Computed properties of TaHfSi2 (R-3m)

TaHfSi2 was built from TaNbSi2 (R-3m; itself made from TaC by substitution) by replacing Nb by Hf.

How was it computed?
PBEsol: plane-wave DFT (our DFT code), gave the structure
MACE-MPA-0: machine-learned potential, relaxed for itself
PBE: plane-wave DFT (VASP), relaxed for itself

Computing times, on virtual CPUs of a shared Intel Xeon (Granite Rapids) server
Method | k-points | One run
PBEsol (our DFT code) | 11×11×11 | 46 s on 1 CPU
PBE (VASP) | 11×11×11 | not given
r2SCAN (our DFT code) | 11×11×11 | 91 s on 1 CPU
MACE-MPA-0 | n/a | under 1 s on 1 CPU
One run is the wall time to compute the 4-atom cell from scratch, at fixed geometry with those k-points, plus any analysis of its bands, orbitals and charges, which differs between methods.

A machine-learned potential finds that this structure, once disturbed, distorts and gains at least 299 meV per atom. The density of states is a broadened average over interpolated bands, and can be 20% or more from the value at the Fermi level itself. The Fermi velocity is from interpolated bands, which at times puts it 10 to 20% too low.

Where are the atoms?
The crystal is trigonal, R-3m (No. 166, hexagonal axes), with a = 3.658 Å, c = 18.140 Å. Its sites are Si 6c (0, 0, 0.2465); Hf 3a (0, 0, 0); Ta 3b (0, 0, 1/2).

What does the calculation predict?
Property | Method and value
Formation energy (eV/atom) | PBEsol gives −0.358, MACE-MPA-0 gives −0.357, PBE gives −0.318
Volume per atom (Å³) | PBEsol gives 17.52, MACE-MPA-0 gives 17.70, PBE gives 18.06
Bulk modulus (GPa) | MACE-MPA-0 gives 123
Density of states at E_F (states/eV per atom) | PBEsol gives 0.60, PBE gives 0.60
Mean Fermi velocity (10⁵ m/s) | PBEsol gives 5.4, PBE gives 5.3

It has no band gap in PBEsol, and the states at the Fermi level are mainly Ta d and Hf d.

What is known of its stability?
At 0 K, MACE-MPA-0 finds no imaginary vibration in a supercell of 32 atoms.